Relaxed structures: Sb2S3

In Sb2S3, one Sb atom in 16 (5-fold site) was replaced by Ni or Au. All runs used one cell of 40 atoms, in which the atoms and the lattice relaxed.

Ni substituting for Sb (5-fold site) in Sb2S3 (Pnma), 1 in 16, spin-polarized, relaxed in r2SCAN+rVV10:
40
Lattice="0 -7.6007 0 11.4937 0 -0.0919 -0.0844 3.8003 11.2081" pbc="T T T"
Sb 7.468 -4.717 0.2
Sb 7.468 -0.984 0.2
S 1.453 -4.768 0.691
S 1.453 -0.932 0.691
S 5.097 -4.484 1.003
S 5.097 -1.216 1.003
Sb 0.287 -6.651 1.914
Sb 0.347 -2.85 1.918
S 7.862 -6.651 2.042
S 8.061 -2.85 2.059
S 2.332 -2.85 3.495
Sb 6.021 -2.85 3.489
S 2.282 0.95 3.481
Sb 5.941 0.95 3.67
S 10.86 -4.744 4.152
S 10.86 -0.956 4.152
S 7.035 -4.744 4.861
S 7.035 -0.957 4.861
Sb 1.63 -4.751 5.226
Sb 1.63 -0.949 5.226
Sb 9.731 -2.85 5.906
Sb 9.731 0.95 5.912
S 4.264 0.95 6.249
S 4.066 -2.85 6.549
S 0.487 -2.85 6.991
S 0.488 0.95 7.008
Sb 5.339 -4.776 7.599
Sb 5.339 -0.925 7.599
S 9.083 -4.749 7.676
S 9.083 -0.951 7.676
Sb 11.116 -0.953 9.179
Sb 11.116 2.853 9.179
S 3.493 -0.636 9.306
S 3.493 2.536 9.306
S 6.496 0.95 9.667
S 6.234 -2.85 9.771
S 9.988 -2.85 10.449
S 10.041 0.95 10.474
Ni 4.409 0.95 10.681
Sb 3.97 -2.85 10.813

Ni substituting for Sb (5-fold site) in Sb2S3 (Pnma), 1 in 16, spin-polarized, relaxed in rVV10:
40
Lattice="0 -7.7697 0 11.5256 0 -0.0981 -0.0902 3.8849 11.2665" pbc="T T T"
Sb 7.522 -4.825 0.222
Sb 7.522 -1.002 0.222
S 1.459 -4.892 0.669
S 1.459 -0.936 0.669
S 5.095 -4.572 1.032
S 5.095 -1.255 1.032
Sb 0.248 -6.799 1.912
Sb 0.35 -2.914 1.918
S 7.938 -6.799 2.067
S 8.131 -2.914 2.094
S 2.413 -2.914 3.495
Sb 6.004 -2.914 3.501
S 2.334 0.971 3.475
Sb 5.928 0.971 3.693
S 10.885 -4.842 4.122
S 10.885 -0.986 4.122
S 7.041 -4.856 4.9
S 7.041 -0.971 4.9
Sb 1.667 -4.859 5.23
Sb 1.667 -0.968 5.23
Sb 9.735 -2.914 5.93
Sb 9.729 0.971 5.942
S 4.257 0.971 6.263
S 4.075 -2.914 6.559
S 0.5 -2.914 7.057
S 0.502 0.971 7.069
Sb 5.363 -4.881 7.637
Sb 5.363 -0.946 7.637
S 9.055 -4.859 7.707
S 9.055 -0.969 7.707
Sb 11.165 -0.972 9.22
Sb 11.165 2.915 9.22
S 3.456 -0.636 9.368
S 3.456 2.578 9.368
S 6.502 0.971 9.702
S 6.259 -2.914 9.805
S 9.993 -2.914 10.504
S 10.06 0.971 10.539
Ni 4.386 0.971 10.759
Sb 3.946 -2.914 10.869

Au substituting for Sb (5-fold site) in Sb2S3 (Pnma), 1 in 16, relaxed in r2SCAN+rVV10:
40
Lattice="0 -7.6123 0 11.613 0 -0.0951 -0.0862 3.8061 11.1882" pbc="T T T"
Sb 7.501 -4.684 0.113
Sb 7.501 -1.025 0.113
S 1.464 -4.786 0.711
S 1.464 -0.923 0.711
S 5.132 -4.545 1.031
S 5.132 -1.164 1.031
Sb 0.365 -2.855 1.923
Sb 0.298 -6.661 1.952
S 7.914 -6.661 2.022
S 8.096 -2.855 2.006
S 2.359 -2.855 3.503
Sb 6.121 -2.855 3.541
S 2.316 0.952 3.486
Sb 6.069 0.952 3.653
S 11.013 -4.758 4.152
S 11.013 -0.951 4.152
S 7.137 -4.745 4.891
S 7.137 -0.964 4.891
Sb 1.662 -4.758 5.23
Sb 1.662 -0.951 5.23
Sb 9.877 -2.855 5.927
Sb 9.882 0.952 5.896
S 4.308 0.952 6.251
S 4.152 -2.855 6.496
S 0.523 -2.855 7
S 0.504 0.952 7.018
Sb 5.391 -4.796 7.583
Sb 5.391 -0.913 7.583
S 9.214 -4.745 7.659
S 9.214 -0.964 7.659
Sb 11.227 -0.962 9.188
S 3.405 -0.73 9.19
S 3.405 2.633 9.19
Sb 11.227 2.865 9.188
S 6.835 0.952 9.49
S 6.216 -2.855 9.732
S 10.083 -2.855 10.452
S 10.192 0.952 10.502
Au 4.182 0.952 10.721
Sb 3.955 -2.855 10.795

Au substituting for Sb (5-fold site) in Sb2S3 (Pnma), 1 in 16, relaxed in rVV10:
40
Lattice="0 -7.7836 0 11.6561 0 -0.0994 -0.0903 3.8918 11.2302" pbc="T T T"
Sb 7.554 -4.79 0.128
Sb 7.554 -1.048 0.128
S 1.465 -4.91 0.69
S 1.465 -0.927 0.69
S 5.136 -4.651 1.079
S 5.136 -1.187 1.079
Sb 0.36 -2.919 1.924
Sb 0.254 -6.811 1.952
S 8.022 -6.811 2.044
S 8.167 -2.919 2.04
S 2.439 -2.919 3.498
S 2.37 0.973 3.476
Sb 6.108 -2.919 3.557
Sb 6.085 0.973 3.652
S 11.049 -4.859 4.12
S 11.049 -0.978 4.12
S 7.152 -4.858 4.928
S 7.152 -0.98 4.928
Sb 1.701 -4.866 5.227
Sb 1.701 -0.971 5.227
Sb 9.89 0.973 5.924
Sb 9.892 -2.919 5.95
S 4.31 0.973 6.249
S 4.172 -2.919 6.483
S 0.535 -2.919 7.065
S 0.513 0.973 7.078
Sb 5.426 -4.909 7.6
Sb 5.426 -0.929 7.6
S 9.193 -4.851 7.683
S 9.193 -0.986 7.683
Sb 11.282 -0.984 9.222
S 3.37 -0.745 9.223
S 3.37 2.691 9.223
Sb 11.282 2.93 9.222
S 6.877 0.973 9.488
S 6.252 -2.919 9.754
S 10.092 -2.919 10.502
S 10.222 0.973 10.565
Sb 3.938 -2.919 10.832
Au 4.161 0.973 10.785
